Computed properties of BaCaHf2O6 (Pmm2)

BaCaHf2O6 was built from BaSrTi2O6 (Pmm2; itself made from BaTiO3 by substitution) by replacing Sr by Ca, then replacing Ti by Hf.

VASP relaxed the cell in PBEsol, with PBE PAW potentials (O, Ca_sv, Ba_sv, Hf_pv), a 520 eV cutoff, Gaussian smearing of 0.1 eV. A copy was also relaxed with the machine-learned potential MACE-MPA-0.

Computing times, on virtual CPUs of a shared server
Method | k-points | One run
PBEsol (VASP) | 8×6×5 | 4.2 min on 1 CPU
MACE-MPA-0 | n/a | under 1 s on 1 CPU
One run is the wall time to compute the 10-atom cell from scratch, at fixed geometry with those k-points, plus any analysis of its bands, orbitals and charges, which differs between methods.

A machine-learned potential finds that this structure, once disturbed, distorts and gains at least 23 meV per atom.

Band gap (eV): PBEsol gives 3.71
Formation energy (eV/atom): PBEsol gives −3.429, MACE-MPA-0 gives −3.475
Volume per atom (Å³): PBEsol gives 13.96, MACE-MPA-0 gives 14.44
Harmonic-mean electron mass (m_e): PBEsol gives 0.634

In PBEsol the gap is nearly direct; the valence edge is mainly O p; the conduction edge is mainly Hf d.

At 0 K, MACE-MPA-0 finds it unstable, with imaginary vibration at the zone centre (down to 117i cm⁻¹).

The crystal is orthorhombic, Pmm2 (No. 25), with a = 4.098 Å, b = 5.801 Å, c = 5.870 Å. Its sites are O 2h (1/2, 0.256, 0.735), 1a (0, 0, 0.463), 2h (1/2, 0.238, 0.230), 1b (0, 1/2, 0.000); Hf 1c (1/2, 0, 0.504), 1d (1/2, 1/2, 0.995); Ca 1a (0, 0, 0.067); Ba 1b (0, 1/2, 0.500). Hf has 6 O at 2.01 to 2.12 Å.